Relaxed structures: BaLaFe4O7

In BaLaFe4O7, every La atom was replaced by Y, Gd, Dy or Lu. Each began in the structure of BaLaFe4O7, and the atoms and the lattice relaxed within its symmetry.

BaLaFe4O7 (I-4), spin-polarized, unstable to distortion according to a learned potential, relaxed in PBEsol (VASP):
{"group": "I-4", "cell": {"a": 6.293, "c": 9.247}, "sites": [["Ba", "2a", 0, 0, 0], ["Fe", "8g", 0.0222, 0.7398, 0.3669], ["La", "2d", 0, 0.5, 0.75], ["O", "2b", 0, 0, 0.5], ["O", "4f", 0, 0.5, 0.0058], ["O", "8g", 0.1843, 0.2016, 0.2185]]}

BaYFe4O7 (I-4), spin-polarized, unstable to distortion according to a learned potential, relaxed in PBEsol (VASP):
{"group": "I-4", "cell": {"a": 6.192, "c": 9.058}, "sites": [["Ba", "2a", 0, 0, 0], ["Fe", "8g", 0.0183, 0.7313, 0.3629], ["O", "2b", 0, 0, 0.5], ["O", "4f", 0, 0.5, 0.5035], ["O", "8g", 0.1956, 0.7984, 0.7791], ["Y", "2d", 0, 0.5, 0.75]]}

BaLuFe4O7 (I-4), spin-polarized, unstable to distortion according to a learned potential, relaxed in PBEsol (VASP):
{"group": "I-4", "cell": {"a": 6.163, "c": 9.0}, "sites": [["Ba", "2a", 0, 0, 0], ["Fe", "8g", 0.0172, 0.7299, 0.3625], ["Lu", "2d", 0, 0.5, 0.75], ["O", "2b", 0, 0, 0.5], ["O", "4f", 0, 0.5, 0.5061], ["O", "8g", 0.1951, 0.7933, 0.7779]]}
